Relaxed structures: Ta2O5

Biaxial strain was applied to Ta2O5 in the (001) plane. Positive strain is tensile. The atoms and the rest of the lattice relaxed, so that the only stress is the imposed one.

Ta2O5 (Pmm2), +1.2% biaxial strain in the (001) plane, relaxed in PBEsol (VASP):
{"group": "Pmm2", "cell": {"a": 3.88, "b": 7.398, "c": 6.144}, "sites": [["O", "1a", 0, 0, 0.1205], ["O", "1b", 0, 0.5, 0.8716], ["O", "1c", 0.5, 0, 0.4372], ["O", "1d", 0.5, 0.5, 0.5612], ["O", "2g", 0, 0.1767, 0.6996], ["O", "2g", 0, 0.3046, 0.3265], ["O", "2h", 0.5, 0.2633, 0.0151], ["Ta", "1a", 0, 0, 0.4647], ["Ta", "1b", 0, 0.5, 0.5335], ["Ta", "2g", 0, 0.2511, 0.0015]]}

Ta2O5 (Pmm2), +2.4% biaxial strain in the (001) plane, relaxed in PBEsol (VASP):
{"group": "Pmm2", "cell": {"a": 3.926, "b": 7.486, "c": 6.105}, "sites": [["O", "1a", 0, 0, 0.1277], ["O", "1b", 0, 0.5, 0.8809], ["O", "1c", 0.5, 0, 0.4462], ["O", "1d", 0.5, 0.5, 0.5629], ["O", "2g", 0, 0.1833, 0.693], ["O", "2g", 0, 0.3146, 0.3194], ["O", "2h", 0.5, 0.2513, 0.0062], ["Ta", "1a", 0, 0, 0.4713], ["Ta", "1b", 0, 0.5, 0.538], ["Ta", "2g", 0, 0.2501, 0.005]]}

Ta2O5 (Pmm2), +3.6% biaxial strain in the (001) plane, relaxed in PBEsol (VASP):
{"group": "Pmm2", "cell": {"a": 3.972, "b": 7.574, "c": 6.07}, "sites": [["O", "1a", 0, 0, 0.1288], ["O", "1b", 0, 0.5, 0.8816], ["O", "1c", 0.5, 0, 0.4512], ["O", "1d", 0.5, 0.5, 0.5591], ["O", "2g", 0, 0.1829, 0.6925], ["O", "2g", 0, 0.3167, 0.3185], ["O", "2h", 0.5, 0.2502, 0.0054], ["Ta", "1a", 0, 0, 0.4729], ["Ta", "1b", 0, 0.5, 0.5374], ["Ta", "2g", 0, 0.25, 0.0052]]}

Ta2O5 (Pmm2), +3.6% biaxial strain in the (001) plane, other dimensions held, relaxed in PBEsol (VASP):
{"group": "Pmm2", "cell": {"a": 3.972, "b": 7.574, "c": 6.188}, "sites": [["O", "1a", 0, 0, 0.1312], ["O", "1b", 0, 0.5, 0.8793], ["O", "1c", 0.5, 0, 0.4522], ["O", "1d", 0.5, 0.5, 0.5583], ["O", "2g", 0, 0.1818, 0.6945], ["O", "2g", 0, 0.318, 0.3162], ["O", "2h", 0.5, 0.2501, 0.0053], ["Ta", "1a", 0, 0, 0.4765], ["Ta", "1b", 0, 0.5, 0.534], ["Ta", "2g", 0, 0.25, 0.0053]]}
